Relaxed structures: MgZnO2

The amount of F in MgZnO2 was varied, by putting it in place of one O atom (next to 1 Mg and 3 Zn) in cells of 36, 24 and 12 atoms. In each cell the atoms and the lattice relaxed.

F substituting for O (next to 1 Mg and 3 Zn) in MgZnO2 (P3m1), 5.56% F, relaxed in PBE (Quantum ESPRESSO):
{"group": "R3m", "cell": {"a": 9.946, "c": 15.747}, "sites": [["F", "3a", 0, 0, 0.4906], ["Mg", "3a", 0, 0, 0.2781], ["Mg", "3a", 0, 0, 0.6198], ["Mg", "3a", 0, 0, 0.9439], ["Mg", "18c", 0.0003, 0.3327, 0.9451], ["O", "3a", 0, 0, 0.1511], ["O", "3a", 0, 0, 0.8155], ["O", "9b", 0.1103, 0.5551, 0.3148], ["O", "9b", 0.1108, 0.2217, 0.3154], ["O", "9b", 0.1109, 0.2218, 0.9806], ["O", "18c", 0.0009, 0.3323, 0.1511], ["Zn", "9b", 0.0874, 0.5437, 0.1063], ["Zn", "9b", 0.1095, 0.5548, 0.4437], ["Zn", "9b", 0.11, 0.22, 0.1084]]}

F substituting for O (next to 1 Mg and 3 Zn) in MgZnO2 (P3m1), 8.33% F, relaxed in PBE (Quantum ESPRESSO):
{"group": "P31m", "cell": {"a": 5.754, "c": 10.543}, "sites": [["F", "1a", 0, 0, 0.4306], ["Mg", "1a", 0, 0, 0.2375], ["Mg", "1a", 0, 0, 0.7512], ["Mg", "2b", "1/3", "2/3", 0.2441], ["Mg", "2b", "1/3", "2/3", 0.7545], ["O", "1a", 0, 0, 0.9414], ["O", "2b", "1/3", "2/3", 0.4363], ["O", "2b", "1/3", "2/3", 0.9429], ["O", "3c", 0, 0.3331, 0.1936], ["O", "3c", 0, 0.3338, 0.6959], ["Zn", "3c", 0, 0.3333, 0.0015], ["Zn", "3c", 0, 0.3668, 0.509]]}

F substituting for O (next to 1 Mg and 3 Zn) in MgZnO2 (P3m1), 16.7% F, relaxed in PBE (Quantum ESPRESSO):
12
Lattice="0 5.791 0 5.0152 2.8955 0 -3.3434 0 -5.356" pbc="T T T"
Zn -1.657 1.16 -5.261
Zn 0.162 3.751 -5.261
Zn 1.496 6.671 -5.261
O -1.668 0.973 -3.269
O 0.005 3.853 -3.269
O 1.663 6.755 -3.269
Mg 0 1.93 -2.656
Mg -1.672 4.826 -2.723
Mg 1.672 4.826 -2.746
F 1.672 4.826 -0.742
O 3.343 7.721 -0.699
O 0 1.93 -0.646
